Relaxed structures: TaTi3Si4

In TaTi3Si4, one Ti atom in 12 (site 1 of 3) was replaced by Mg, Nb or Ag. All runs used one cell of 32 atoms, in which the atoms and the lattice relaxed.

Mg substituting for Ti (site 1 of 3) in TaTi3Si4 (Pmmm), 1 in 12, relaxed in PBE:
{"group": "Fmmm", "cell": {"a": 8.737, "b": 14.581, "c": 15.121}, "sites": [["Mg", "4b", 0, 0, 0.5], ["Si", "16j", 0.25, 0.25, 0.1272], ["Si", "16m", 0, 0.1242, 0.126], ["Si", "16m", 0, 0.129, 0.3732], ["Si", "16n", 0.2358, 0, 0.1273], ["Ta", "16o", 0.2475, 0.1258, 0.5], ["Ti", "4a", 0, 0, 0], ["Ti", "8c", 0, 0.25, 0.25], ["Ti", "8h", 0, 0.2454, 0], ["Ti", "8i", 0, 0, 0.2505], ["Ti", "16k", 0.25, 0.1244, 0.25]]}

Nb substituting for Ti (site 1 of 3) in TaTi3Si4 (Pmmm), 1 in 12, relaxed in PBE:
{"group": "Fmmm", "cell": {"a": 8.928, "b": 14.346, "c": 15.098}, "sites": [["Nb", "4b", 0, 0, 0.5], ["Si", "16j", 0.25, 0.25, 0.1274], ["Si", "16m", 0, 0.1246, 0.1259], ["Si", "16m", 0, 0.1267, 0.3739], ["Si", "16n", 0.2428, 0, 0.1278], ["Ta", "16o", 0.2485, 0.1251, 0], ["Ti", "4a", 0, 0, 0], ["Ti", "8c", 0, 0.25, 0.25], ["Ti", "8h", 0, 0.25, 0], ["Ti", "8i", 0, 0, 0.252], ["Ti", "16k", 0.25, 0.1251, 0.25]]}

Ag substituting for Ti (site 1 of 3) in TaTi3Si4 (Pmmm), 1 in 12, relaxed in PBE:
{"group": "Fmmm", "cell": {"a": 8.848, "b": 14.595, "c": 14.987}, "sites": [["Ag", "4b", 0, 0, 0.5], ["Si", "16j", 0.25, 0.25, 0.1268], ["Si", "16m", 0, 0.1238, 0.1272], ["Si", "16m", 0, 0.1311, 0.3757], ["Si", "16n", 0.224, 0, 0.1285], ["Ta", "16o", 0.2458, 0.1258, 0.5], ["Ti", "4a", 0, 0, 0], ["Ti", "8c", 0, 0.25, 0.25], ["Ti", "8h", 0, 0.2431, 0], ["Ti", "8i", 0, 0, 0.2542], ["Ti", "16k", 0.25, 0.1248, 0.25]]}
